Trigonal Ge3C from first principles

This crystal was built from Ge3Si (P3m1; itself made from Ge by substitution) by replacing Si by C.

How was it computed?
Structure relaxed by PBE in the program GPAW. Relaxed separately: the machine-learned potential PET-OMAD-S.

Computing times, on virtual CPUs of a shared server
Method | k-points | One run
PBE (GPAW) | 10×10×3 | 92 s on 2 CPUs
TPSS (VASP) | 10×10×3 | not given
PET-OMAD-S | n/a | under 1 s on 1 CPU
One run is the wall time to compute the 8-atom cell from scratch, at fixed geometry with those k-points, plus any analysis of its bands, orbitals and charges, which differs between methods.

A machine-learned potential finds that this structure, once disturbed, distorts and gains at least 592 meV per atom. The density of states is a broadened average over interpolated bands, and can be 20% or more from the value at the Fermi level itself. The formation energy's elemental references include diamond-cubic C.

Where are the atoms?
The crystal is trigonal, P3m1 (No. 156), with a = 3.824 Å, c = 12.258 Å. Its sites are C 1a (0, 0, 0.1074), 1b (1/3, 2/3, 0.1407); Ge 1a (0, 0, 0.3848), 1a (0, 0, 0.5850), 1a (0, 0, 0.9474), 1b (1/3, 2/3, 0.3033), 1c (2/3, 1/3, 0.6650), 1c (2/3, 1/3, 0.8664).

What does the calculation predict?
Property | Method and value
Formation energy (eV/atom) | PBE gives 0.990, PET-OMAD-S gives 0.966
Volume per atom (Å³) | PBE gives 19.40, PET-OMAD-S gives 18.35
Density of states at E_F (states/eV per atom) | PBE gives 0.28
Highest phonon at Γ (cm⁻¹) | PET-OMAD-S gives 725

It has no band gap in PBE, and the states at the Fermi level are mainly Ge p and C p.

What is known of its stability?
At 0 K, local-orbital PBE in the program SIESTA finds it unstable, with imaginary vibration at the zone centre (down to 316i cm⁻¹). In PBE it is unstable against its elements.